Relaxed structures from a DFT study of interstitial W in AlN (P63mc)

They can include metastable forms and reference structures, such as a clean host or a free molecule. Learned potentials proposed many of the starting structures, and made any amorphous part.

A periodic cell (Al32N32W, charge +6), relaxed in r2SCAN:
65
Lattice="7.7677 2.6908 -4.9791 -1.5535 8.0724 -4.9791 7.7677 2.6908 4.9791" pbc="T T T"
N 4.67 9.915 -8.098
N 7.756 9.879 -8.038
Al 6.177 8.964 -7.541
Al 3.226 9.066 -7.38
N 6.075 8.935 -5.656
N 4.619 6.324 -5.62
N 7.743 6.346 -5.593
N 10.881 11.645 -5.564
N 3.067 9.016 -5.517
N 9.318 9.123 -5.511
Al 7.564 9.725 -5.165
Al 11.073 9.725 -5.156
Al 4.731 4.588 -4.98
Al 7.719 4.569 -4.996
Al -0.018 7.209 -4.971
Al 3.099 7.195 -4.975
Al 6.173 7.184 -5.01
Al 9.284 7.214 -5.016
Al 4.642 9.916 -4.986
Al 12.511 12.643 -4.981
Al 9.311 10.71 -3.946
N 10.8 9.948 -3.159
N 7.819 9.954 -3.162
N 4.647 4.488 -3.119
N 7.736 4.532 -3.104
N 3.122 7.186 -3.066
N 6.226 7.229 -3.124
N 9.288 7.209 -3.121
N 12.43 7.247 -3.147
N 4.681 9.925 -3.096
N 13.961 9.9 -3.147
N 1.547 4.52 -3.045
N 10.869 4.544 -2.793
Al 10.875 6.457 -2.681
Al 9.204 3.574 -2.636
Al 4.713 6.28 -2.565
Al 3.211 8.951 -2.636
Al -0.041 3.648 -2.495
Al 3.102 3.629 -2.536
Al 6.207 3.625 -2.511
Al 1.559 6.322 -2.509
Al 7.744 6.307 -2.513
Al 6.208 8.994 -2.516
Al 12.449 9.018 -2.527
Al 9.297 8.872 -2.37
N 4.789 6.238 -0.686
N 3.094 3.616 -0.604
N 6.236 3.593 -0.623
N 9.309 3.569 -0.573
W 10.871 4.622 -0.603
N 7.813 6.302 -0.616
N 13.96 6.319 -0.624
N 10.859 6.461 -0.623
N 6.23 9.011 -0.631
N 9.3 9.017 -0.552
N 1.531 0.951 -0.535
Al 4.702 4.479 -0.065
Al 3.079 1.847 -0.037
Al 7.675 4.563 0.026
Al 6.259 7.209 -0.047
Al 9.231 7.27 0.071
N 10.86 4.41 1.689
N 7.728 4.547 1.891
Al 6.19 3.646 2.47
Al 9.173 3.689 2.581

A periodic cell (Al32N32W, charge +3, atomic moments summing to 0.9 μB), relaxed in r2SCAN:
65
Lattice="7.7677 2.6908 -4.9791 -1.5535 8.0724 -4.9791 7.7677 2.6908 4.9791" pbc="T T T"
N 4.678 9.925 -8.096
N 7.759 9.863 -8.082
Al 6.195 8.976 -7.54
Al 3.233 9.115 -7.318
N 11.092 11.603 -5.745
N 4.637 6.316 -5.626
N 7.741 6.333 -5.607
N 6.13 8.944 -5.65
N 9.322 9.044 -5.58
N 3.097 9.012 -5.478
Al 7.632 9.815 -5.188
Al 11.011 9.82 -5.18
Al 4.665 4.545 -4.986
Al 7.697 4.563 -4.992
Al -0.002 7.2 -4.981
Al 3.11 7.181 -4.985
Al 6.183 7.191 -5.015
Al 9.292 7.207 -5.017
Al 4.679 9.927 -4.992
Al 12.496 12.612 -5.012
Al 9.314 10.881 -3.798
N 1.539 4.509 -3.062
N 4.641 4.497 -3.108
N 7.708 4.551 -3.132
N 3.127 7.167 -3.109
N 6.222 7.237 -3.121
N 9.295 7.196 -3.123
N 12.404 7.237 -3.131
N 4.724 9.943 -3.134
N 13.944 9.904 -3.147
N 7.838 9.98 -3.14
N 10.794 9.976 -3.133
N 10.875 4.498 -2.918
Al 9.197 3.583 -2.636
Al 4.698 6.284 -2.551
Al 3.232 8.958 -2.646
Al 3.096 3.624 -2.501
Al 6.199 3.642 -2.513
Al -0.044 3.653 -2.513
Al 1.561 6.31 -2.533
Al 7.748 6.309 -2.511
Al 10.866 6.39 -2.549
Al 6.231 9.017 -2.528
Al 12.424 9.014 -2.534
Al 9.309 8.869 -2.396
N 9.107 3.532 -0.752
N 4.74 6.251 -0.664
N 3.086 3.614 -0.585
N 6.188 3.607 -0.627
W 10.875 4.442 -0.56
N 7.787 6.309 -0.615
N 13.953 6.317 -0.626
N 10.854 6.443 -0.624
N 6.258 9.01 -0.644
N 9.313 9.002 -0.572
N 1.52 0.952 -0.498
Al 6.238 7.21 -0.055
Al 3.088 1.846 0.043
Al 4.66 4.493 -0.041
Al 7.691 4.535 -0.013
Al 9.286 7.218 0.044
N 7.72 4.553 1.883
N 10.863 4.473 1.97
Al 6.177 3.645 2.465
Al 9.171 3.742 2.64

A periodic cell (Al78N78W, charge +4, atomic moments summing to 1.7 μB), relaxed in r2SCAN:
157
Lattice="10.8748 2.6908 4.9791 6.2141 5.3816 -9.9581 -1.5535 8.0724 9.9581" pbc="T T T"
Al 7.773 6.28 -7.434
N 4.656 6.287 -5.544
N 7.764 6.283 -5.545
N 10.895 6.265 -5.498
Al 4.666 4.495 -4.967
Al 7.744 4.495 -4.975
Al 6.21 7.179 -4.961
Al 9.313 7.177 -4.981
Al 12.463 7.194 -4.983
N 4.653 4.489 -3.074
N 7.735 4.496 -3.075
N 6.211 7.177 -3.066
N 9.289 7.206 -3.084
N 12.47 7.205 -3.089
N 7.745 9.889 -3.075
N 10.866 9.858 -3.067
N 15.547 7.183 -3.045
N 13.99 9.877 -3.047
Al 10.879 6.435 -2.591
Al 3.122 3.606 -2.466
Al 6.187 3.585 -2.484
Al 4.661 6.278 -2.481
Al 7.755 6.287 -2.486
Al 14 6.292 -2.474
Al 6.223 8.948 -2.464
Al 9.305 8.998 -2.473
Al 12.436 9 -2.471
Al 15.538 8.977 -2.456
N 3.106 3.571 -0.58
N 6.193 3.57 -0.581
W 10.879 4.564 -0.559
N 4.671 6.271 -0.586
N 7.782 6.267 -0.582
N 13.967 6.271 -0.576
N 10.875 6.486 -0.63
N 6.218 8.971 -0.571
N 9.294 9.002 -0.574
N 12.434 9.007 -0.573
N 10.836 11.642 -0.576
N 7.735 11.68 -0.59
N 13.98 11.694 -0.567
N 1.55 0.899 -0.53
N 4.665 11.656 -0.526
Al 1.555 4.461 -0.004
Al 4.643 4.487 0.01
Al 7.685 4.501 0.029
Al 3.123 7.168 -0.003
Al 6.208 7.177 0.012
Al 9.255 7.249 0.037
Al 12.489 7.252 0.039
Al 7.75 9.889 0.032
Al 10.86 9.867 0.028
Al 13.99 9.887 0.017
Al 12.381 12.499 0.019
Al 9.303 12.551 0.033
Al 3.116 1.8 0.061
Al 4.668 9.838 0.051
Al 6.219 12.558 0.075
N 10.871 4.394 1.837
N 0.005 1.792 1.935
N 3.125 1.78 1.945
N 1.557 4.448 1.888
N 4.652 4.485 1.904
N 7.732 4.503 1.909
N 3.129 7.18 1.891
N 6.221 7.183 1.906
N 9.322 7.164 1.911
N 12.424 7.156 1.912
N 4.677 9.868 1.93
N 7.776 9.875 1.936
N 10.878 9.866 1.933
N 13.976 9.856 1.912
N 15.532 12.528 1.92
N 9.325 12.551 1.942
N 12.432 12.561 1.92
N 6.228 12.554 1.955
Al 1.621 6.227 2.432
Al 3.114 3.578 2.501
Al 6.18 3.593 2.51
Al 4.674 6.277 2.493
Al 7.752 6.302 2.516
Al 10.87 6.279 2.479
Al 3.138 8.963 2.494
Al 6.224 8.969 2.512
Al 9.327 8.97 2.516
Al 12.428 8.963 2.509
Al 13.971 11.629 2.509
Al 4.667 11.658 2.52
Al 7.778 11.658 2.548
Al 10.872 11.655 2.529
Al 9.33 14.337 2.533
Al 12.416 14.342 2.495
Al 9.189 3.67 2.62
Al 15.536 14.204 2.632
N 1.68 6.195 4.337
N -0.001 3.607 4.411
N 3.131 3.568 4.394
N 6.228 3.592 4.398
N 9.317 3.591 4.442
N 10.873 6.248 4.371
N 4.692 6.264 4.389
N 7.783 6.273 4.405
N 3.123 8.954 4.392
N 6.221 8.959 4.412
N 9.331 8.957 4.416
N 12.44 8.953 4.404
N 4.654 11.657 4.409
N 13.995 11.658 4.397
N 12.465 14.365 4.374
N 7.78 11.658 4.481
N 10.881 11.66 4.464
Al 1.59 4.431 4.989
Al 4.67 4.478 4.99
Al 7.752 4.5 5.031
Al 10.872 4.492 5.039
Al 3.172 7.164 4.979
Al 6.226 7.159 4.985
Al 9.33 7.161 4.994
Al 7.77 9.833 4.985
Al 10.892 9.836 4.977
Al 1.636 9.884 5.01
Al 4.671 9.865 4.979
Al 9.332 12.556 5.017
Al 12.464 12.568 4.974
Al 13.986 15.251 5.039
N -0.08 7.231 6.818
N 6.201 7.143 6.88
N 3.088 7.178 6.878
N 9.328 7.174 6.908
N 7.754 9.821 6.909
N 10.901 9.826 6.898
N 1.583 9.88 6.889
N 4.649 9.869 6.877
N 12.468 12.578 6.871
N 9.327 12.568 7.111
Al 6.157 8.919 7.421
Al 9.331 8.958 7.446
Al 7.666 11.609 7.37
Al 10.989 11.61 7.368
Al 1.567 6.276 7.486
Al 4.646 6.262 7.483
Al 7.765 6.282 7.488
Al 10.883 6.273 7.492
Al 3.125 8.962 7.492
Al 0.124 9.051 7.603
N 6.083 8.886 9.33
N 7.659 11.56 9.328
N 10.992 11.563 9.322
N 3.072 8.956 9.386
N 9.325 9.061 9.435
Al 7.578 9.719 9.783
Al 11.07 9.723 9.79
Al 9.323 7.161 9.991
Al 4.596 9.858 9.975
Al 9.319 10.762 11.038
N 7.845 9.916 11.795
N 4.672 9.868 11.876

A periodic cell (Al78N78W, charge +2, atomic moments summing to 1.7 μB), relaxed in r2SCAN:
157
Lattice="10.8748 2.6908 4.9791 6.2141 5.3816 -9.9581 -1.5535 8.0724 9.9581" pbc="T T T"
W 6.416 5.267 -9.168
Al 7.853 6.351 -7.304
N 4.668 6.271 -5.558
N 10.832 6.268 -5.556
N 7.762 6.319 -5.464
Al 7.761 4.488 -4.96
Al 12.36 7.168 -4.971
Al 4.644 4.487 -4.929
Al 6.197 7.187 -4.928
Al 9.326 7.193 -4.921
N 7.767 4.486 -3.059
N 15.535 7.126 -3.108
N 12.432 7.17 -3.077
N 7.777 9.812 -3.111
N 10.881 9.865 -3.079
N 13.992 9.86 -3.077
N 4.659 4.499 -3.045
N 6.203 7.177 -3.045
N 9.334 7.17 -3.041
Al 3.112 3.616 -2.468
Al 6.217 3.592 -2.476
Al 4.654 6.286 -2.456
Al 7.765 6.276 -2.474
Al 10.879 6.274 -2.464
Al 13.966 6.259 -2.481
Al 6.214 8.961 -2.474
Al 9.34 8.954 -2.475
Al 12.429 8.967 -2.485
Al 15.513 8.979 -2.453
Al 6.328 12.494 -0.853
N 1.544 0.99 -0.657
N 4.579 11.622 -0.656
N 7.876 11.599 -0.704
N 3.102 3.606 -0.57
N 6.209 3.591 -0.576
N 4.656 6.293 -0.563
N 7.762 6.28 -0.576
N 10.878 6.288 -0.569
N 13.985 6.286 -0.593
N 6.211 8.986 -0.579
N 9.324 8.969 -0.585
N 12.433 8.974 -0.591
N 10.883 11.658 -0.593
N 13.986 11.652 -0.592
Al 3.12 1.818 0.025
Al 4.667 4.498 0.011
Al 7.757 4.491 0.012
Al 10.855 4.502 -0.003
Al 1.581 4.552 0.016
Al 3.105 7.185 0.024
Al 6.216 7.182 0.012
Al 9.311 7.184 -0.004
Al 12.434 7.188 -0.001
Al 4.653 9.844 0.028
Al 7.776 9.858 0.009
Al 10.876 9.865 0.003
Al 13.978 9.864 0.011
Al 12.43 12.54 -0.002
Al 9.338 12.553 0.004
N 0.037 1.819 1.87
N 3.115 1.81 1.915
N 1.561 4.5 1.916
N 4.67 4.492 1.907
N 7.769 4.485 1.923
N 10.847 4.529 1.909
N 3.102 7.17 1.926
N 6.219 7.181 1.91
N 9.297 7.205 1.891
N 12.443 7.195 1.894
N 4.658 9.844 1.921
N 7.753 9.89 1.901
N 10.867 9.864 1.902
N 13.981 9.863 1.906
N 12.417 12.532 1.894
N 15.525 12.524 1.891
N 9.302 12.555 1.899
N 6.175 12.581 2.198
Al 10.863 6.36 2.435
Al 12.358 14.319 2.431
Al 3.125 3.607 2.497
Al 6.21 3.585 2.492
Al 9.315 3.592 2.477
Al 1.55 6.287 2.52
Al 4.671 6.281 2.492
Al 7.768 6.286 2.494
Al 3.098 8.956 2.503
Al 6.224 8.964 2.509
Al 9.306 8.993 2.496
Al 12.424 8.986 2.499
Al 10.854 11.649 2.497
Al 13.964 11.641 2.502
Al 7.763 11.664 2.531
Al 9.312 14.344 2.501
Al 4.646 11.546 2.656
N 10.868 6.454 4.335
N 12.276 14.27 4.33
N 9.388 3.548 4.424
N -0.003 3.579 4.384
N 3.124 3.586 4.392
N 6.231 3.574 4.396
N 1.551 6.277 4.443
N 4.679 6.274 4.386
N 7.788 6.269 4.399
N 3.11 8.971 4.396
N 6.214 8.97 4.411
N 9.297 9.003 4.398
N 12.427 9.009 4.4
N 10.84 11.643 4.397
N 7.762 11.66 4.432
N 13.968 11.665 4.406
N 4.628 11.634 4.496
Al 10.888 4.754 4.846
Al 13.757 15.099 4.846
Al 1.561 4.454 4.962
Al 4.673 4.488 4.981
Al 7.772 4.48 4.994
Al 3.138 7.179 4.958
Al 6.225 7.171 4.985
Al 9.29 7.24 4.992
Al 4.66 9.837 5.038
Al 1.573 9.881 4.977
Al 7.756 9.879 5.016
Al 10.857 9.868 5.001
Al 12.382 12.501 4.992
Al 9.306 12.55 5.012
N 3.159 7.19 6.845
N 6.234 7.173 6.882
N 9.33 7.182 6.892
N 1.579 9.897 6.872
N 4.666 9.858 6.921
N 7.771 9.863 6.92
N 10.871 9.864 6.913
N 12.414 12.542 6.895
N 9.326 12.554 6.917
N 0.012 7.171 7.058
Al 1.703 6.192 7.355
Al 0.002 9.093 7.385
Al 4.693 6.276 7.471
Al 7.776 6.277 7.473
Al 10.885 6.3 7.476
Al 3.113 8.97 7.479
Al 6.218 8.96 7.49
Al 9.323 8.974 7.506
Al 10.865 11.649 7.508
Al 7.76 11.664 7.486
N 3.084 8.963 9.372
N 6.204 8.959 9.388
N 9.326 8.974 9.434
N 7.761 11.665 9.39
N 10.874 11.653 9.436
Al 4.644 9.868 9.949
Al 9.317 7.153 9.953
Al 7.741 9.874 9.952
Al 10.881 9.863 10.004
N 4.627 9.87 11.845
N 7.718 9.869 11.865
Al 9.218 8.908 12.364

A periodic cell (Al78N78W), relaxed in r2SCAN:
157
Lattice="10.8748 2.6908 4.9791 6.2141 5.3816 -9.9581 -1.5535 8.0724 9.9581" pbc="T T T"
W 6.211 5.386 -9.077
Al 7.746 6.276 -7.434
N 4.655 6.282 -5.552
N 7.753 6.287 -5.554
N 10.832 6.267 -5.575
Al 4.65 4.484 -4.981
Al 7.765 4.49 -4.981
Al 6.205 7.192 -4.982
Al 9.303 7.182 -4.98
Al 12.359 7.167 -4.978
N 15.346 7.078 -3.161
N 4.656 4.489 -3.078
N 7.761 4.49 -3.079
N 6.206 7.187 -3.079
N 9.305 7.171 -3.081
N 12.375 7.163 -3.081
N 7.777 9.849 -3.1
N 10.878 9.866 -3.087
N 13.977 9.873 -3.061
Al 3.108 3.593 -2.486
Al 6.21 3.594 -2.493
Al 13.911 6.242 -2.48
Al 4.66 6.284 -2.49
Al 7.753 6.282 -2.494
Al 10.844 6.27 -2.481
Al 6.22 8.976 -2.486
Al 9.331 8.962 -2.502
Al 12.432 8.961 -2.494
Al 15.545 8.965 -2.453
N 7.93 11.571 -0.684
N 1.567 0.908 -0.567
N 3.105 3.6 -0.583
N 6.209 3.595 -0.593
N 4.661 6.289 -0.588
N 7.759 6.276 -0.593
N 10.873 6.268 -0.578
N 13.968 6.266 -0.582
N 9.349 8.942 -0.607
N 6.224 8.974 -0.583
N 12.438 8.966 -0.597
N 10.917 11.648 -0.607
N 4.664 11.653 -0.567
N 14.003 11.667 -0.592
Al 6.464 12.42 -0.108
Al 3.115 1.803 0.03
Al 1.581 4.549 0.005
Al 4.662 4.495 0.003
Al 7.759 4.488 0.006
Al 10.87 4.482 0.015
Al 3.117 7.197 0.008
Al 6.215 7.179 0.005
Al 9.316 7.164 -0.013
Al 12.431 7.179 -0.01
Al 7.81 9.818 -0.001
Al 4.666 9.867 0.035
Al 10.889 9.856 -0.011
Al 13.981 9.874 -0.003
Al 9.391 12.548 -0.004
N -0.01 2.011 1.819
N 6.4 12.458 1.816
N 3.101 1.802 1.917
N 1.568 4.542 1.9
N 4.658 4.495 1.901
N 7.763 4.486 1.909
N 10.875 4.495 1.929
N 3.115 7.199 1.906
N 6.216 7.183 1.902
N 9.309 7.176 1.877
N 12.448 7.193 1.881
N 7.801 9.838 1.891
N 4.665 9.875 1.924
N 10.886 9.856 1.89
N 13.989 9.877 1.898
N 9.372 12.545 1.89
N 12.442 12.536 1.876
N 15.541 12.568 1.914
Al 10.88 6.329 2.425
Al 12.378 14.326 2.422
Al 3.098 3.597 2.487
Al 6.204 3.589 2.491
Al 9.313 3.594 2.503
Al 1.561 6.315 2.5
Al 4.663 6.289 2.488
Al 7.765 6.283 2.492
Al 3.102 8.994 2.494
Al 6.224 8.983 2.492
Al 9.337 8.96 2.488
Al 12.442 8.981 2.487
Al 7.836 11.625 2.497
Al 10.898 11.645 2.488
Al 4.662 11.688 2.527
Al 13.992 11.665 2.496
Al 9.304 14.34 2.484
N 10.877 6.466 4.299
N 12.267 14.263 4.297
N -0.002 3.615 4.396
N 3.107 3.594 4.386
N 6.209 3.581 4.392
N 9.304 3.6 4.41
N 1.556 6.293 4.404
N 4.668 6.282 4.385
N 7.771 6.287 4.393
N 3.101 8.982 4.393
N 6.216 8.977 4.395
N 9.307 8.999 4.384
N 12.441 9.012 4.386
N 10.853 11.639 4.384
N 4.656 11.662 4.408
N 7.767 11.661 4.396
N 13.982 11.678 4.397
Al 10.871 4.772 4.872
Al 13.733 15.112 4.871
Al 1.559 4.488 4.97
Al 4.659 4.489 4.974
Al 7.755 4.493 5.01
Al 3.122 7.189 4.965
Al 6.216 7.184 4.98
Al 9.295 7.233 4.985
Al 1.548 9.864 4.992
Al 4.659 9.867 4.983
Al 7.761 9.88 4.99
Al 10.866 9.866 4.986
Al 12.391 12.512 4.985
Al 9.312 12.551 4.985
N 0.014 7.172 6.908
N 3.136 7.185 6.854
N 6.225 7.183 6.878
N 9.306 7.23 6.878
N 1.551 9.867 6.894
N 4.659 9.87 6.886
N 7.754 9.883 6.89
N 10.865 9.868 6.888
N 12.391 12.526 6.88
N 9.307 12.553 6.888
Al 1.605 6.256 7.401
Al 4.679 6.276 7.455
Al 7.783 6.285 7.468
Al 10.873 6.367 7.477
Al 0.004 8.972 7.486
Al 3.109 8.968 7.469
Al 6.212 8.972 7.474
Al 9.305 8.998 7.486
Al 10.851 11.65 7.484
Al 7.753 11.669 7.48
N 3.107 8.963 9.368
N 6.214 8.973 9.38
N 9.317 8.985 9.389
N 7.761 11.665 9.385
N 10.866 11.658 9.388
Al 6.236 7.168 9.943
Al 4.651 9.876 9.947
Al 9.325 7.189 9.971
Al 7.762 9.874 9.973
Al 10.875 9.87 9.975
N 4.634 9.877 11.837
N 7.754 9.864 11.887
Al 9.322 8.973 12.464

A periodic cell (Al78N78W, charge +1, atomic moments summing to 0.8 μB), relaxed in r2SCAN:
157
Lattice="10.8748 2.6908 4.9791 6.2141 5.3816 -9.9581 -1.5535 8.0724 9.9581" pbc="T T T"
W 6.056 5.289 -9.132
Al 7.779 6.294 -7.426
N 10.857 6.278 -5.56
N 4.654 6.329 -5.479
N 7.757 6.277 -5.547
Al 4.657 4.487 -5.011
Al 9.316 7.178 -4.964
Al 12.406 7.177 -4.968
Al 7.785 4.486 -4.932
Al 6.218 7.193 -4.944
N 4.661 4.488 -3.081
N 6.225 7.177 -3.053
N 9.323 7.174 -3.07
N 12.426 7.172 -3.076
N 7.775 9.852 -3.086
N 10.876 9.866 -3.078
N 13.955 9.887 -3.067
N 7.784 4.489 -3.036
N 15.521 7.17 -2.705
Al 3.113 3.6 -2.491
Al 6.209 3.597 -2.494
Al 4.662 6.277 -2.489
Al 7.773 6.283 -2.471
Al 10.875 6.283 -2.478
Al 6.23 8.957 -2.473
Al 9.331 8.963 -2.488
Al 12.422 8.966 -2.479
Al 13.966 6.272 -2.437
Al 15.449 9.01 -2.365
N 4.736 11.605 -0.658
N 1.515 0.879 -0.558
N 3.096 3.591 -0.582
N 6.202 3.598 -0.591
N 4.657 6.286 -0.582
N 7.767 6.284 -0.579
N 10.876 6.286 -0.577
N 6.226 8.966 -0.575
N 9.343 8.952 -0.591
N 12.437 8.974 -0.58
N 7.899 11.589 -0.642
N 10.901 11.651 -0.594
N 13.992 11.665 -0.585
N 13.953 6.26 -0.534
Al 6.418 12.431 -0.098
Al 3.097 1.8 0.017
Al 1.579 4.544 0.011
Al 4.653 4.494 0.004
Al 7.747 4.498 -0.007
Al 10.897 4.501 -0.002
Al 3.115 7.197 0.014
Al 6.212 7.172 0.011
Al 9.32 7.172 0.002
Al 12.431 7.186 0.017
Al 7.801 9.819 0.012
Al 4.669 9.852 0.032
Al 10.883 9.859 0.007
Al 13.969 9.884 0.045
Al 9.377 12.549 0.012
Al 12.441 12.537 -0.01
N 3.092 1.799 1.908
N 6.162 1.811 1.871
N -0.033 1.861 1.904
N 1.551 4.5 1.904
N 4.651 4.492 1.903
N 7.739 4.509 1.889
N 10.9 4.521 1.904
N 3.107 7.186 1.914
N 6.21 7.18 1.91
N 9.307 7.185 1.899
N 12.44 7.204 1.908
N 4.664 9.844 1.923
N 7.775 9.858 1.908
N 10.871 9.861 1.908
N 13.978 9.879 1.932
N 6.256 12.506 1.909
N 12.423 12.516 1.878
N 15.548 12.53 1.893
N 9.329 12.552 1.909
Al 9.315 3.703 2.425
Al 12.294 14.282 2.392
Al 3.101 3.597 2.494
Al 6.197 3.596 2.492
Al 1.558 6.29 2.499
Al 4.659 6.284 2.497
Al 7.756 6.298 2.501
Al 10.882 6.342 2.451
Al 3.099 8.975 2.51
Al 6.221 8.965 2.512
Al 9.322 8.973 2.506
Al 12.431 8.988 2.511
Al 7.786 11.641 2.519
Al 10.87 11.641 2.508
Al 13.987 11.661 2.509
Al 9.293 14.348 2.501
Al 4.651 11.576 2.623
Al 13.876 15.191 4.196
N 9.304 3.686 4.319
N 10.876 6.438 4.343
N 12.316 14.294 4.289
N 0.012 3.599 4.395
N 3.111 3.585 4.39
N 6.215 3.585 4.391
N 1.566 6.28 4.398
N 4.671 6.279 4.395
N 7.767 6.297 4.404
N 3.11 8.978 4.411
N 6.218 8.973 4.413
N 9.308 9.005 4.404
N 12.433 9.011 4.407
N 7.774 11.667 4.413
N 10.869 11.66 4.405
N 13.984 11.683 4.404
N 4.699 11.635 4.49
Al 10.861 4.732 4.875
Al 1.565 4.483 4.977
Al 4.661 4.486 4.982
Al 7.747 4.502 5
Al 3.123 7.181 4.975
Al 6.213 7.185 4.998
Al 9.293 7.235 4.998
Al 4.669 9.848 5.036
Al 1.556 9.865 5.013
Al 7.76 9.882 5.012
Al 10.868 9.879 5.005
Al 9.321 12.561 5.003
Al 12.418 12.551 4.996
N 0.044 7.183 6.88
N 3.134 7.181 6.869
N 6.219 7.191 6.9
N 9.315 7.207 6.897
N 1.553 9.863 6.915
N 4.665 9.857 6.929
N 7.765 9.877 6.918
N 10.869 9.871 6.908
N 9.319 12.558 6.907
N 12.423 12.563 6.887
Al 1.612 6.257 7.423
Al 4.675 6.275 7.468
Al 7.767 6.294 7.478
Al 10.868 6.312 7.484
Al 0.004 8.974 7.476
Al 3.107 8.962 7.483
Al 6.221 8.975 7.509
Al 9.316 8.989 7.507
Al 7.772 11.663 7.512
Al 10.878 11.667 7.483
N 3.088 8.957 9.379
N 6.217 8.978 9.43
N 9.316 8.979 9.43
N 7.772 11.656 9.435
N 10.882 11.66 9.384
Al 4.63 9.884 9.939
Al 9.33 7.16 9.959
Al 7.766 9.869 10.014
Al 10.898 9.874 9.954
N 7.756 9.863 12.033
Al 9.419 8.916 12.386

A periodic cell (Al78N78W, charge +3, atomic moments summing to 0.8 μB), relaxed in r2SCAN:
157
Lattice="10.8748 2.6908 4.9791 6.2141 5.3816 -9.9581 -1.5535 8.0724 9.9581" pbc="T T T"
W 6.465 5.236 -9.113
Al 7.872 6.401 -7.282
N 4.668 6.271 -5.538
N 7.765 6.305 -5.46
N 10.836 6.267 -5.546
Al 12.363 7.169 -4.961
Al 4.648 4.489 -4.91
Al 7.765 4.486 -4.913
Al 6.199 7.182 -4.91
Al 9.334 7.19 -4.905
N 12.437 7.173 -3.067
N 15.563 7.152 -3.108
N 7.779 9.803 -3.107
N 10.879 9.865 -3.069
N 13.987 9.863 -3.065
N 4.663 4.496 -3.032
N 7.769 4.484 -3.031
N 6.208 7.172 -3.033
N 9.336 7.164 -3.029
Al 3.113 3.617 -2.458
Al 6.217 3.59 -2.452
Al 7.769 6.276 -2.45
Al 13.962 6.259 -2.475
Al 9.342 8.949 -2.464
Al 6.218 8.956 -2.465
Al 12.423 8.969 -2.471
Al 4.655 6.285 -2.443
Al 10.883 6.272 -2.45
Al 15.488 8.993 -2.419
Al 6.342 12.487 -0.912
N 7.877 11.597 -0.702
N 1.525 0.945 -0.634
N 3.097 3.598 -0.561
N 6.21 3.589 -0.558
N 4.656 6.292 -0.552
N 7.764 6.281 -0.557
N 10.883 6.287 -0.555
N 13.997 6.289 -0.59
N 6.211 8.989 -0.571
N 9.324 8.969 -0.574
N 12.434 8.974 -0.58
N 4.609 11.661 -0.634
N 10.884 11.657 -0.582
N 13.987 11.651 -0.58
Al 3.125 1.815 0.028
Al 4.666 4.497 0.022
Al 7.758 4.49 0.028
Al 10.857 4.503 0.01
Al 1.581 4.551 0.024
Al 3.106 7.185 0.031
Al 6.216 7.181 0.024
Al 9.313 7.185 0.011
Al 12.439 7.189 0.01
Al 4.656 9.841 0.031
Al 7.778 9.857 0.014
Al 10.876 9.865 0.014
Al 13.973 9.867 0.03
Al 12.43 12.54 0.009
Al 9.339 12.55 0.009
N 0.027 1.78 1.869
N 3.121 1.815 1.917
N 1.56 4.49 1.924
N 4.673 4.492 1.916
N 7.772 4.484 1.94
N 10.849 4.529 1.93
N 3.102 7.165 1.933
N 6.22 7.182 1.921
N 9.298 7.209 1.905
N 12.445 7.195 1.905
N 4.655 9.835 1.922
N 7.745 9.901 1.91
N 10.865 9.866 1.913
N 13.982 9.863 1.921
N 12.414 12.532 1.906
N 15.529 12.522 1.905
N 9.288 12.556 1.908
N 6.147 12.596 2.15
Al 10.864 6.366 2.447
Al 12.357 14.317 2.443
Al 3.133 3.615 2.506
Al 6.212 3.584 2.502
Al 9.314 3.592 2.482
Al 1.551 6.282 2.527
Al 4.673 6.28 2.501
Al 7.769 6.286 2.505
Al 3.093 8.944 2.511
Al 6.225 8.957 2.522
Al 9.306 8.996 2.507
Al 12.423 8.987 2.509
Al 10.853 11.649 2.507
Al 13.963 11.64 2.511
Al 9.318 14.346 2.513
Al 7.777 11.655 2.559
Al 4.612 11.504 2.678
N 12.288 14.275 4.346
N 9.401 3.541 4.447
N 0 3.566 4.385
N 3.126 3.578 4.398
N 6.235 3.573 4.406
N 4.683 6.271 4.394
N 7.79 6.267 4.41
N 10.869 6.442 4.35
N 3.115 8.973 4.404
N 6.216 8.97 4.42
N 9.296 9.005 4.409
N 12.427 9.008 4.411
N 10.839 11.646 4.407
N 7.751 11.666 4.441
N 13.972 11.674 4.414
N 1.556 6.272 4.45
N 4.641 11.639 4.501
Al 10.877 4.738 4.836
Al 13.767 15.117 4.839
Al 1.564 4.448 4.966
Al 4.674 4.486 4.991
Al 7.766 4.484 5.006
Al 3.144 7.178 4.963
Al 6.226 7.17 4.996
Al 9.289 7.24 5
Al 1.578 9.881 4.985
Al 7.756 9.877 5.031
Al 10.857 9.87 5.012
Al 12.383 12.503 5
Al 9.308 12.552 5.026
Al 4.665 9.832 5.054
N 3.166 7.191 6.85
N 6.235 7.176 6.893
N 9.33 7.177 6.901
N 1.58 9.896 6.885
N 4.668 9.862 6.932
N 7.772 9.864 6.933
N 10.872 9.863 6.925
N 12.419 12.546 6.904
N 9.326 12.553 6.929
N 0.021 7.166 7.057
Al 1.723 6.179 7.349
Al 0.005 9.09 7.373
Al 4.697 6.276 7.481
Al 7.772 6.282 7.486
Al 10.882 6.302 7.479
Al 3.119 8.968 7.486
Al 6.22 8.961 7.504
Al 9.324 8.973 7.517
Al 10.867 11.65 7.518
Al 7.765 11.661 7.509
N 3.081 8.96 9.38
N 6.205 8.959 9.401
N 9.328 8.97 9.448
N 7.763 11.663 9.411
N 10.877 11.655 9.45
Al 9.32 7.148 9.962
Al 4.644 9.867 9.961
Al 7.741 9.871 9.964
Al 10.887 9.859 10
N 4.629 9.867 11.857
N 7.721 9.867 11.886
Al 9.223 8.907 12.352
